Relaxed structures: InAs

In InAs, one As atom in 16 was replaced by Si, Se or Te. All runs used one cell of 32 atoms, in which the atoms and the lattice relaxed.

Si substituting for As in InAs (F-43m), 1 in 16, relaxed in PBE (GPAW):
{"group": "I-43m", "cell": {"a": 12.335}, "sites": [["As", "6b", 0, 0, 0.5], ["As", "24g", 0.0012, 0.2498, 0.2498], ["In", "8c", 0.1214, 0.1214, 0.1214], ["In", "24g", 0.1249, 0.1249, 0.6258], ["Si", "2a", 0, 0, 0]]}

Te substituting for As in InAs (F-43m), 1 in 16, relaxed in PBE (GPAW):
{"group": "I-43m", "cell": {"a": 12.448}, "sites": [["As", "6b", 0, 0, 0.5], ["As", "24g", 0.0013, 0.2519, 0.7481], ["In", "8c", 0.1357, 0.1357, 0.1357], ["In", "24g", 0.1239, 0.1239, 0.6243], ["Te", "2a", 0, 0, 0]]}
